Crystal record: PdSiAs (F-43m)

PdSiAs was modelled from NiSiAs (F-43m; itself made from NiSi2 by substitution) by replacing Ni by Pd.

We optimised the atoms and lattice with plane-wave PBEsol in GPAW, keeping the symmetry. For comparison we relaxed it with the machine-learned potential MACE-MPA-0.

Computing times, on virtual CPUs of a shared server
Method | k-points | One run
PBEsol (GPAW) | 11×11×11 | 39 s on 2 CPUs
r2SCAN (VASP) | 11×11×11 | not given
MACE-MPA-0 | n/a | under 1 s on 1 CPU
One run is the wall time to compute the 3-atom cell from scratch, at fixed geometry with those k-points, plus any analysis of its bands, orbitals and charges, which differs between methods.

The density of states is a broadened average over interpolated bands, and can be 20% or more from the value at the Fermi level itself. PBEsol: This metal's shear constants change too much with the k-mesh or smearing to give. The Fermi velocity is from interpolated bands, which at times puts it 10 to 20% too low.

Property | Method and value
Formation energy (eV/atom) | PBEsol gives −0.166, MACE-MPA-0 gives −0.117
Volume per atom (Å³) | PBEsol gives 17.44, MACE-MPA-0 gives 17.87
Density of states at E_F (states/eV per atom) | PBEsol gives 0.53
Mean Fermi velocity (10⁵ m/s) | PBEsol gives 6.8

It has no band gap in PBEsol.

At 0 K, MACE-MPA-0 finds almost no stiffness against one strain.

The crystal is cubic (F-43m). Its primitive cell in fractional coordinates:
a, b, c = 4.198, 4.198, 4.198 Å; α, β, γ = 60°, 60°, 60°
Si 0.25 0.25 0.25
Pd 0 0 0
As 0.75 0.75 0.75